Relaxed structures: LaAu2Si2

In LaAu2Si2, one Au atom in 10 was replaced by Li, Ag or Pt. All runs used one cell of 25 atoms, in which the atoms and the lattice relaxed.

Li substituting for Au in LaAu2Si2 (I4/mmm), 1 in 10, relaxed in PBE (VASP):
{"group": "I-4", "cell": {"a": 9.753, "c": 10.352}, "sites": [["Au", "2c", 0, 0.5, 0.25], ["Au", "8g", 0.0941, 0.2164, 0.7515], ["Au", "8g", 0.0958, 0.197, 0.2507], ["La", "2b", 0, 0, 0.5], ["La", "8g", 0.1002, 0.6996, 0.0031], ["Li", "2d", 0, 0.5, 0.75], ["Si", "4e", 0, 0, 0.115], ["Si", "8g", 0.0997, 0.7002, 0.6096], ["Si", "8g", 0.1036, 0.7035, 0.3807]]}

Ag substituting for Au in LaAu2Si2 (I4/mmm), 1 in 10, relaxed in PBE (VASP):
{"group": "I-4", "cell": {"a": 9.801, "c": 10.321}, "sites": [["Ag", "2d", 0, 0.5, 0.75], ["Au", "2c", 0, 0.5, 0.25], ["Au", "8g", 0.0976, 0.206, 0.7507], ["Au", "8g", 0.0978, 0.1988, 0.25], ["La", "2b", 0, 0, 0.5], ["La", "8g", 0.1003, 0.7, 0.0016], ["Si", "4e", 0, 0, 0.1152], ["Si", "8g", 0.101, 0.7021, 0.6122], ["Si", "8g", 0.1017, 0.7013, 0.3825]]}

Pt substituting for Au in LaAu2Si2 (I4/mmm), 1 in 10, relaxed in PBE (VASP):
{"group": "I-4", "cell": {"a": 9.803, "c": 10.239}, "sites": [["Au", "2c", 0, 0.5, 0.25], ["Au", "8g", 0.1006, 0.1994, 0.7487], ["Au", "8g", 0.103, 0.2001, 0.2516], ["La", "2b", 0, 0, 0.5], ["La", "8g", 0.1, 0.7006, 0], ["Pt", "2d", 0, 0.5, 0.75], ["Si", "4e", 0, 0, 0.1161], ["Si", "8g", 0.0965, 0.6921, 0.6192], ["Si", "8g", 0.0987, 0.7002, 0.3867]]}
